Relaxed structures: InB4PSb4

In InB4PSb4, a fraction x of the Sb atoms was replaced by As. Every composition used one cell of 10 atoms with 4 of these sites, and the atoms and the lattice relaxed.

InB4PSb4 (I-4), relaxed in r2SCAN+rVV10:
{"group": "I-4", "cell": {"a": 8.414, "c": 5.347}, "sites": [["B", "8g", 0.0906, 0.6714, 0.472], ["In", "2a", 0, 0, 0], ["P", "2c", 0, 0.5, 0.25], ["Sb", "8g", 0.1161, 0.2318, 0.708]]}

InB4PSb3As (P1), relaxed in PBEsol:
10
Lattice="-4.1518 4.1661 2.6349 4.155 -4.1451 2.6069 4.0809 4.0743 -2.6019" pbc="T T T"
Sb 5.096 2.142 -1.074
B 1.461 4.915 -0.205
In -0.059 0.074 0.12
B 3.345 1.373 0.153
Sb 2.19 3.16 1.081
P 4.133 -0.05 1.307
As -0.977 1.96 1.535
B 2.758 -0.835 2.559
B 0.636 2.675 2.7
Sb 1.872 0.938 3.697

InB4PSb2As2 (P1), relaxed in PBEsol:
10
Lattice="-4.045 4.0571 2.5738 4.0707 -4.0387 2.5853 4.0375 4.0313 -2.5449" pbc="T T T"
Sb 5.011 2.158 -1.018
B 1.513 4.747 -0.118
In 7.976 0.009 0.037
B 3.246 1.466 0.238
As 2.156 3.118 1.078
P 4.091 -0.006 1.308
As -0.915 1.879 1.517
B 2.728 -0.814 2.538
B 0.733 2.664 2.578
Sb 1.881 0.971 3.649

InB4PSb2As2 (P1), relaxed in r2SCAN+rVV10:
10
Lattice="-4.061 4.0725 2.5816 4.0847 -4.0564 2.5935 4.0549 4.0503 -2.5562" pbc="T T T"
Sb 5.025 2.179 -1.032
B 1.519 4.765 -0.114
In 8.007 0.012 0.034
B 3.265 1.476 0.233
As 2.173 3.135 1.087
P 4.106 -0.006 1.311
As -0.913 1.88 1.513
B 2.731 -0.815 2.544
B 0.737 2.668 2.582
Sb 1.878 0.966 3.667

InB4PSbAs3 (P1), relaxed in PBEsol:
10
Lattice="-3.9894 4.0092 2.5151 4.0125 -4.0132 2.5577 3.938 3.9618 -2.5214" pbc="T T T"
In 3.865 3.904 -2.407
As 4.905 2.077 -1.016
B 1.426 4.742 -0.056
B 3.263 1.465 0.145
As 2.139 3.083 1.039
P 3.998 -0.017 1.279
As -0.947 1.862 1.482
B 2.584 -0.882 2.426
B 0.713 2.618 2.51
Sb 1.818 0.914 3.568

InB4PAs4 (I-4), relaxed in PBEsol:
{"group": "I-4", "cell": {"a": 7.823, "c": 4.988}, "sites": [["As", "8g", 0.1165, 0.2309, 0.7025], ["B", "8g", 0.0974, 0.6823, 0.4908], ["In", "2a", 0, 0, 0], ["P", "2c", 0, 0.5, 0.25]]}

InB4PAs4 (I-4), relaxed in r2SCAN+rVV10:
{"group": "I-4", "cell": {"a": 7.848, "c": 5.001}, "sites": [["As", "8g", 0.1159, 0.2299, 0.7039], ["B", "8g", 0.0972, 0.6828, 0.4914], ["In", "2a", 0, 0, 0], ["P", "2c", 0, 0.5, 0.25]]}
